Relaxed structures: TaC

In TaC, a fraction x of the Ta atoms was replaced by V. Every composition used one cell of 6 atoms with 3 of these sites, and the atoms and the lattice relaxed.

TaC (Immm), relaxed in PBE (VASP):
{"group": "Immm", "cell": {"a": 3.165, "b": 3.167, "c": 4.481}, "sites": [["C", "2c", 0, 0, 0.5], ["Ta", "2a", 0, 0, 0]]}

Ta2VC3 (Immm), relaxed in PBE (VASP):
{"group": "Immm", "cell": {"a": 3.107, "b": 4.403, "c": 9.3}, "sites": [["C", "2d", 0, 0.5, 0], ["C", "4j", 0, 0.5, 0.3378], ["Ta", "4i", 0, 0, 0.3349], ["V", "2a", 0, 0, 0]]}

VC (Immm), relaxed in PBE (VASP):
{"group": "Immm", "cell": {"a": 2.939, "b": 2.942, "c": 4.156}, "sites": [["C", "2c", 0, 0, 0.5], ["V", "2a", 0, 0, 0]]}
